Relaxed structures: Cs2NbCl4I2

In Cs2NbCl4I2, every Nb atom was replaced by Ta or W. Each began in the structure of Cs2NbCl4I2, and the atoms and the lattice relaxed within its symmetry.

Cs2NbCl4I2 (I4/mmm), relaxed in PBEsol (VASP):
{"group": "I4/mmm", "cell": {"a": 7.707, "c": 10.206}, "sites": [["Cl", "8h", 0.2202, 0.2202, 0], ["Cs", "4d", 0, 0.5, 0.25], ["I", "4e", 0, 0, 0.2729], ["Nb", "2a", 0, 0, 0]]}

Cs2NbCl4I2 (I4/mmm), relaxed in LDA (our DFT code):
{"group": "I4/mmm", "cell": {"a": 7.541, "c": 9.767}, "sites": [["Cl", "8h", 0.2239, 0.2239, 0], ["Cs", "4d", 0, 0.5, 0.25], ["I", "4e", 0, 0, 0.2821], ["Nb", "2a", 0, 0, 0]]}

Cs2NbCl4I2 (I4/mmm), relaxed in r2SCAN+SOC (our DFT code):
{"group": "I4/mmm", "cell": {"a": 7.879, "c": 10.415}, "sites": [["Cl", "8h", 0.2171, 0.2171, 0], ["Cs", "4d", 0, 0.5, 0.25], ["I", "4e", 0, 0, 0.2706], ["Nb", "2a", 0, 0, 0]]}

Cs2TaCl4I2 (I4/mmm), relaxed in PBEsol (VASP):
{"group": "I4/mmm", "cell": {"a": 7.7, "c": 10.275}, "sites": [["Cl", "8h", 0.2198, 0.2198, 0], ["Cs", "4d", 0, 0.5, 0.25], ["I", "4e", 0, 0, 0.2705], ["Ta", "2a", 0, 0, 0]]}

Cs2TaCl4I2 (I4/mmm), relaxed in LDA (our DFT code):
{"group": "I4/mmm", "cell": {"a": 7.528, "c": 9.817}, "sites": [["Cl", "8h", 0.2234, 0.2234, 0], ["Cs", "4d", 0, 0.5, 0.25], ["I", "4e", 0, 0, 0.28], ["Ta", "2a", 0, 0, 0]]}

Cs2TaCl4I2 (I4/mmm), relaxed in r2SCAN+SOC (our DFT code):
{"group": "I4/mmm", "cell": {"a": 7.873, "c": 10.445}, "sites": [["Cl", "8h", 0.2162, 0.2162, 0], ["Cs", "4d", 0, 0.5, 0.25], ["I", "4e", 0, 0, 0.2688], ["Ta", "2a", 0, 0, 0]]}

Cs2TaCl4I2 (I4/mmm), relaxed in HSE06 (our DFT code):
{"group": "I4/mmm", "cell": {"a": 7.916, "c": 10.754}, "sites": [["Cl", "8h", 0.2143, 0.2143, 0], ["Cs", "4d", 0, 0.5, 0.25], ["I", "4e", 0, 0, 0.2601], ["Ta", "2a", 0, 0, 0]]}

Cs2WCl4I2 (I4/mmm), relaxed in PBEsol (VASP):
{"group": "I4/mmm", "cell": {"a": 7.685, "c": 9.993}, "sites": [["Cl", "8h", 0.2176, 0.2176, 0], ["Cs", "4d", 0, 0.5, 0.25], ["I", "4e", 0, 0, 0.2728], ["W", "2a", 0, 0, 0]]}

Cs2WCl4I2 (I4/mmm), relaxed in LDA (our DFT code):
{"group": "I4/mmm", "cell": {"a": 7.527, "c": 9.542}, "sites": [["Cl", "8h", 0.2207, 0.2207, 0], ["Cs", "4d", 0, 0.5, 0.25], ["I", "4e", 0, 0, 0.2829], ["W", "2a", 0, 0, 0]]}

Cs2WCl4I2 (I4/mmm), relaxed in r2SCAN+SOC (our DFT code):
{"group": "I4/mmm", "cell": {"a": 7.862, "c": 10.246}, "sites": [["Cl", "8h", 0.214, 0.214, 0], ["Cs", "4d", 0, 0.5, 0.25], ["I", "4e", 0, 0, 0.2693], ["W", "2a", 0, 0, 0]]}
